Crystal record: Co5PdFe2 (R3m)

This crystal was built from Co5PdNi2 (R3m; itself made from Co by substitution) by replacing Ni by Fe.

How was it computed?
r2SCAN: meta-GGA DFT, gave the structure
PBEsol: plane-wave DFT, relaxed for itself
SevenNet-l3i5: machine-learned potential, relaxed for itself

Computing times, on virtual CPUs of a shared AMD EPYC server
Method | k-points | One run
r2SCAN | 17×17×17 | 2.9 min on 12 CPUs
PBEsol | 17×17×17 | 2.6 min on 8 CPUs
SevenNet-l3i5 | n/a | under 1 s on 1 CPU
One run is the wall time to compute the 8-atom cell from scratch, at fixed geometry with those k-points, plus any analysis of its bands, orbitals and charges, which differs between methods.

A machine-learned potential finds that this structure, once disturbed, distorts and gains at least 10 meV per atom. r2SCAN tends to overstate a metal's moments. Bulk Co5PdFe2 was computed with parallel spins. At its relaxed geometry under PBEsol, the lower of two antiparallel starts ends within 15 meV per magnetic atom, so the true order is left open.

Where are the atoms?
data_Co5PdFe2
_symmetry_space_group_name_H-M 'R3m'
_symmetry_Int_Tables_number 160
_cell_length_a 2.561
_cell_length_b 2.561
_cell_length_c 49.729
_cell_angle_alpha 90
_cell_angle_beta 90
_cell_angle_gamma 120
loop_
_atom_site_label
_atom_site_fract_x
_atom_site_fract_y
_atom_site_fract_z
Co1 0 0 0.0026
Co2 0 0 0.3759
Co3 0 0 0.7494
Co4 0 0 0.1231
Co5 0 0 0.4956
Fe1 0 0 0.2517
Fe2 0 0 0.6279
Pd1 0 0 0.8739

What does the calculation predict?
Property | Method and value
Formation energy (eV/atom) | r2SCAN gives 0.037, PBEsol gives 0.096, SevenNet-l3i5 gives 0.074
Spin moment per atom (μB) | r2SCAN gives 1.92, PBEsol gives 1.70
Volume per atom (Å³) | r2SCAN gives 11.77, PBEsol gives 11.29, SevenNet-l3i5 gives 11.79
Bulk modulus (GPa) | SevenNet-l3i5 gives 150

It has no band gap in r2SCAN, and the states at the Fermi level are mainly Co d and Fe d.

What is known of its stability?
At 0 K, SevenNet-l3i5 finds no imaginary vibration at the zone centre. In r2SCAN it is unstable against its elements.